Relaxed structures: CuO

Films of CuO with (101) faces were cut to different thicknesses. Each has the bulk's composition, and bare surfaces. The in-plane lattice was held at the bulk's, and all atoms relaxed.

The (101) surface of CuO (P42/mmc), 5.0 Å film, relaxed in LDA (VASP):
8
Lattice="5.8096 0 0 0 2.8599 0 0 0 16.7329" pbc="T T F"
O 0.412 1.43 6.657
Cu 1.539 0 7.007
Cu 4.539 1.43 7.28
O 2.716 1.43 7.37
O 4.684 1.43 9.363
Cu 2.861 1.43 9.453
Cu 0.051 0 9.726
O 1.179 1.43 10.076

The (101) surface of CuO (P42/mmc), 7.5 Å film, relaxed in LDA (VASP):
12
Lattice="5.8096 0 0 0 2.8599 0 0 0 19.2215" pbc="T T F"
O 0.459 1.43 6.639
Cu 1.557 0 7.105
Cu 4.546 1.43 7.158
O 2.739 1.43 7.615
O 4.778 1.43 9.168
Cu 0.092 0 9.611
Cu 2.997 1.43 9.611
O 1.216 1.43 10.054
O 3.254 1.43 11.607
Cu 4.436 0 12.116
Cu 1.448 1.43 12.063
O 5.534 1.43 12.583

The (101) surface of CuO (P42/mmc), 10.0 Å film, relaxed in LDA (VASP):
16
Lattice="5.8096 0 0 0 2.8599 0 0 0 21.7101" pbc="T T F"
O 0.449 1.43 6.631
Cu 1.536 0 7.116
Cu 4.537 1.43 7.163
O 2.725 1.43 7.627
O 4.837 1.43 9.154
Cu 3.018 1.43 9.565
Cu 0.121 0 9.696
O 1.253 1.43 10.223
O 3.334 1.43 11.488
Cu 4.466 0 12.015
Cu 1.569 1.43 12.145
O 5.56 1.43 12.556
O 1.862 1.43 14.083
Cu 0.051 1.43 14.547
Cu 3.051 0 14.594
O 4.139 1.43 15.08
